Crystal record: CePt (Pm-3m)

This crystal was built from CePt (Cmcm) by relaxing it anew from the CsCl type structure.

How was it computed?
The geometry is from PBEsol (VASP, 500 eV cutoff) under symmetry constraints. Single-point runs followed with rSCAN (GPAW) and AM05 (ABINIT). Values from the machine-learned potential PET-OMat-S follow a separate relaxation.

Computing times, on virtual CPUs of a shared Intel Xeon server
Method | k-points | One run
PBEsol (VASP) | 11×11×11 | not given
AM05 (ABINIT) | 11×11×11 | 5.1 min on 2 CPUs
rSCAN (GPAW) | 11×11×11 | not given
PET-OMat-S | n/a | under 1 s on 1 CPU
One run is the wall time to compute the 2-atom cell from scratch, at fixed geometry with those k-points, plus any analysis of its bands, orbitals and charges, which differs between methods.

A machine-learned potential finds that this structure, once disturbed, distorts and gains at least 56 meV per atom. The density of states is a broadened average over interpolated bands, and can be 20% or more from the value at the Fermi level itself. Bulk CePt (CsCl type) was computed with parallel spins. At its relaxed geometry under PBEsol, the lower of two antiparallel starts ends within 15 meV per magnetic atom, so the true order is left open. A review of the runs doubts the spin moment per atom, density of states and formation energy from AM05 (ABINIT), as the run may have ended in a false, metastable or unconverged electronic or spin state.

Where are the atoms?
Cubic, Pm-3m (No. 221), with a = 3.506 Å
Ce 1a (0, 0, 0)
Pt 1b (1/2, 1/2, 1/2)

What does the calculation predict?
Formation energy (eV/atom): PBEsol gives −0.841, PET-OMat-S gives −0.956
Spin moment per atom (μB): PBEsol gives 0.38, rSCAN gives 0.50, AM05 gives 0.00
Volume per atom (Å³): PBEsol gives 21.54, PET-OMat-S gives 22.81
Bulk modulus (GPa): PBEsol gives 110, PET-OMat-S gives 86
Density of states at E_F (states/eV per atom): PBEsol gives 3.06, rSCAN gives 2.59, AM05 gives 3.49
Shear modulus (GPa): PBEsol gives 13, PET-OMat-S gives 11

It has no band gap in PBEsol, and the states at the Fermi level are mainly Ce f.

What is known of its stability?
At 0 K, PBEsol finds no imaginary vibration at the zone centre, though PET-OMat-S finds it unstable, with imaginary vibration in a supercell of 16 atoms (down to 50i cm⁻¹). In PBEsol another structure, of space group Cmcm, lies 123 meV/atom lower.